Trigonal PbGe2 from first principles

This crystal was built from SnGe2 (P3m1; itself made from Ge by substitution) by replacing Sn by Pb.

How was it computed?
Structure relaxed by PBEsol in the program VASP. Relaxed separately: the machine-learned potential PET-OMAD-S.

Computing times, on virtual CPUs of a shared server
Method | k-points | One run
PBEsol (VASP) | 9×9×2 | 2 min on 8 CPUs
r2SCAN (VASP) | 9×9×2 | 8.3 min on 4 CPUs
PET-OMAD-S | n/a | under 1 s on 1 CPU
One run is the wall time to compute the 12-atom cell from scratch, at fixed geometry with those k-points, plus any analysis of its bands, orbitals and charges, which differs between methods.

A machine-learned potential finds that this structure, once disturbed, distorts and gains at least 55 meV per atom. The density of states is a broadened average over interpolated bands, and can be 20% or more from the value at the Fermi level itself.

What does the calculation predict?
Method | Formation energy (eV/atom) | Volume per atom (Å³) | Density of states within 0.4 eV of E_F (states/eV per atom)
PBEsol | 0.216 | 27.81 | 0.31
PET-OMAD-S | 0.199 | 28.05 | n/a

It has no band gap in PBEsol, and the states at the Fermi level are mainly Pb p and Ge p.

What is known of its stability?
At 0 K, PET-OMAD-S finds it unstable, with imaginary vibration in a supercell of 48 atoms (down to 41i cm⁻¹). In PBEsol it is unstable against its elements.

Where are the atoms?
The crystal is trigonal, P3m1 (No. 156), with a = 4.024 Å, c = 23.793 Å. Its sites are Ge 1b (1/3, 2/3, 0.0234), 1b (1/3, 2/3, 0.1241), 1a (0, 0, 0.5436), 1b (1/3, 2/3, 0.5781), 1b (1/3, 2/3, 0.6819), 1c (2/3, 1/3, 0.7161), 1c (2/3, 1/3, 0.8199), 1a (0, 0, 0.8544); Pb 1a (0, 0, 0.9689), 1c (2/3, 1/3, 0.1873), 1c (2/3, 1/3, 0.3260), 1a (0, 0, 0.4263).